Tb3Co4In7 (C2/m)

The starting structure is that of Y3Cu4Ga7 (C2/m), with Y replaced by Tb, Cu replaced by Co, and Ga replaced by In.

Method
VASP relaxed the atoms and the lattice in PBE, with PBE PAW potentials (Co, In_d, Tb_3), a 520 eV cutoff, Gaussian smearing of 0.1 eV and 6×6×2 k-points along the computed cell's own vectors. The spins are collinear and spin–orbit coupling is left out, so no moment has an orbital part. An atom's moment is the part within a sphere round it, so the atoms' moments needn't add up to the cell's. In a test, such moments on V to Ni lay typically 0.2 to 0.4 μB from measured ordered moments. In a test, a search of spin orders like the one below ended with antiparallel spins for three in four known antiferromagnets, and with parallel ones for seven in eight ferromagnets.

Computing times, on virtual CPUs of a shared Intel Xeon server
Method | k-points | Work | Runs | Total CPU time
PBE (VASP) | 6×6×2 | 1 cell of 28 atoms, relaxed | 11 | 27 h
A total includes any relaxation, mostly from another method's geometry, and further runs for band edges, spin states, other properties or references, whose cells and meshes can differ.

The 4f electrons of Tb are frozen in the core, as in Tb³⁺, so no computed moment includes theirs. By Hund's rules the free ion has 9 μB, from spin and orbit together, and a crystal's field can lower that. The PBE formation energy is against the pure elements, each relaxed by the same method, and has no fitted corrections. In a test on known compounds, such values lay typically 0.05 eV per atom from measured enthalpies, and over 0.18 in one case of ten. It doesn't show whether the crystal is stable against other compounds.

Structure
The crystal is monoclinic (C2/m). Its 28-atom cell in extended XYZ format, in Å:
28
Lattice="0 4.5437 0 1.698 2.2718 7.9822 15.8179 0 -0.7635" pbc="T T T"
Co 11.745 2.272 4.961
Co 13.68 2.272 1.876
Co 11.65 2.272 7.341
Co 13.775 2.272 -0.504
Co 3.836 4.544 5.343
Co 5.771 4.544 2.258
Co 3.741 4.544 7.723
Co 5.866 4.544 -0.122
In 9.993 4.544 4.197
In 15.432 4.544 2.64
In 12.73 4.544 6.5
In 12.695 4.544 0.337
In 12.712 4.544 3.418
In 16.937 4.544 5.28
In 8.488 4.544 1.557
In 2.084 2.272 4.579
In 7.523 2.272 3.021
In 4.821 2.272 6.882
In 4.786 2.272 0.719
In 4.803 2.272 3.8
In 9.028 2.272 5.662
In 0.579 2.272 1.939
Tb 10.846 2.272 1.808
Tb 14.578 2.272 5.029
Tb 0 0 0
Tb 2.937 4.544 2.19
Tb 6.669 4.544 5.41
Tb 7.909 2.272 -0.382

Spin moments in μB, without the 4f electrons of Tb, in the same order of atoms:
PBE: 1.30 1.30 1.11 1.11 −1.30 −1.30 −1.11 −1.11 −0.01 −0.01 −0.03 −0.03 0.00 −0.01 −0.01 0.01 0.01 0.03 0.03 0.00 0.01 0.01 −0.08 −0.08 0.00 0.08 0.08 0.00

Results
Net spin moment of the 28-atom cell, without the 4f electrons of Tb: PBE gives 0.00 μB
Formation energy: PBE gives −0.150 eV/atom
Volume: PBE gives 20.70 Å³ per atom

In PBE the state given has antiparallel spins that cancel, and no gap or one of under 0.1 eV. Its spins started with sizes of 2.5 μB on Co. The cell was doubled to hold this order. The crystal was first relaxed from a start with parallel spins, and two other patterns of signs were then tried at that geometry. The lower lay 15 meV per atom of Co below the first state, so it was relaxed in its turn and is the one given. The first had parallel spins, with a net moment of 8.24 μB for this cell. An order that wasn't tried may lie lower. The relaxation kept the symmetry of the atoms and their starting spins. Any distortions of under 0.02 Å were then averaged out.